Computed properties of CuInPd (P21/m)

CuInPd was built from CuInSn (P21/m) by replacing Sn by Pd.

How was it computed?
The DFT code relaxed the cell in PBEsol, with the DFT code's soft PAW datasets, plane waves to 420 eV, Gaussian smearing of 0.1 eV. A copy was also relaxed with the machine-learned potential MACE-MPA-0.

Computing times, on virtual CPUs of a shared AMD EPYC server
Method | k-points | One run
PBEsol | 8×10×7 | 71 s on 1 CPU
r2SCAN+SOC | 8×10×7 | 1.7 min on 6 CPUs
HSE06 | 7×8×6 | 72 s on 4 CPUs
HSEsol | 7×8×6 | 81 s on 4 CPUs
MACE-MPA-0 | n/a | under 1 s on 1 CPU
One run is the wall time to compute the 6-atom cell from scratch, at fixed geometry with those k-points, plus any analysis of its bands, orbitals and charges, which differs between methods.

The cell's proportions changed by 67% as it relaxed. The relaxed crystal lies within 0.1 Å of the higher symmetry Cmcm. In a test of crystals so near a higher symmetry, about one in twenty had stopped over 1 meV per atom short of its minimum. The plasma energy is the unscreened one, from the bands' slopes on the Fermi surface, which was sampled on a fine grid of its own, and not on the k-mesh. It is not the plasmon's energy, which is shifted by transitions between bands. Among metals that have been measured, Drude fits to optical data mostly come within 10% of such values for simple and noble metals. They are up to about 40% lower for transition metals and their compounds, and lower still for strongly correlated ones. The mean over directions is a root mean square. The resistivity is only the part that phonons cause in a perfect, ordered crystal, by the Boltzmann equation with harmonic phonons and no thermal expansion. In tests, half of 74 compounds measured 1.1 to 2 times r2SCAN's value, or 1.2 to 2.1 times PBEsol's, in part from their defects. A quarter measured more, carbides often several times as much, and a few about a third less than was computed. The mean over directions is the inverse of the mean conductivity, and is near a polycrystal's value.

Where are the atoms?
{"space_group": "P21/m (No. 11)", "abc_angstrom": [3.671, 4.056, 6.421], "angles": [90, 106.45, 90], "sites": [["Cu", "2e", 0.7506, 0.25, 0.0018], ["In", "2e", 0.097, 0.25, 0.6931], ["Pd", "2e", 0.4128, 0.25, 0.3268]]}

What does the calculation predict?
Property | PBEsol | MACE-MPA-0
Formation energy (eV/atom) | −0.302 | −0.292
Volume per atom (Å³) | 15.28 | 16.07
Resistivity from phonons at 300 K (mean over directions), in μΩ cm | 6.2 | n/a
Drude plasma energy (mean over directions), in eV | 7.36 | n/a

It has no band gap in PBEsol. It has none in HSE06 or HSEsol either.

What is known of its stability?
At 0 K, PBEsol finds no imaginary vibration in a supercell of 144 atoms.